Relaxed structures: Ti3TaSi4

A uniaxial stress strained Ti3TaSi4 along [001]. Positive strain is tensile. Indices refer to the conventional cell of the ordered crystal (Pmmm). The atoms and the rest of the lattice relaxed, so that the only stress is the imposed one.

Ti3TaSi4 (Pmmm), -1.2% uniaxial strain along [001], relaxed in PBEsol (VASP):
{"group": "Pmmm", "cell": {"a": 3.576, "b": 4.334, "c": 7.464}, "sites": [["Si", "2q", 0, 0, 0.2491], ["Si", "2t", 0.5, 0.5, 0.2449], ["Ta", "1g", 0, 0.5, 0.5], ["Ti", "1b", 0.5, 0, 0], ["Ti", "1d", 0.5, 0, 0.5], ["Ti", "1e", 0, 0.5, 0]]}

Ti3TaSi4 (Pmmm), -2.4% uniaxial strain along [001], relaxed in PBEsol (VASP):
{"group": "Pmmm", "cell": {"a": 3.597, "b": 4.357, "c": 7.374}, "sites": [["Si", "2q", 0, 0, 0.2491], ["Si", "2t", 0.5, 0.5, 0.2447], ["Ta", "1g", 0, 0.5, 0.5], ["Ti", "1b", 0.5, 0, 0], ["Ti", "1d", 0.5, 0, 0.5], ["Ti", "1e", 0, 0.5, 0]]}

Ti3TaSi4 (Pmmm), -3.6% uniaxial strain along [001], relaxed in PBEsol (VASP):
{"group": "Pmmm", "cell": {"a": 3.617, "b": 4.384, "c": 7.283}, "sites": [["Si", "2q", 0, 0, 0.2492], ["Si", "2t", 0.5, 0.5, 0.2445], ["Ta", "1g", 0, 0.5, 0.5], ["Ti", "1b", 0.5, 0, 0], ["Ti", "1d", 0.5, 0, 0.5], ["Ti", "1e", 0, 0.5, 0]]}

Ti3TaSi4 (Pmmm), -3.6% uniaxial strain along [001], other dimensions held, relaxed in PBEsol (VASP):
{"group": "Pmmm", "cell": {"a": 3.557, "b": 4.31, "c": 7.283}, "sites": [["Si", "2q", 0, 0, 0.2487], ["Si", "2t", 0.5, 0.5, 0.244], ["Ta", "1g", 0, 0.5, 0.5], ["Ti", "1b", 0.5, 0, 0], ["Ti", "1d", 0.5, 0, 0.5], ["Ti", "1e", 0, 0.5, 0]]}
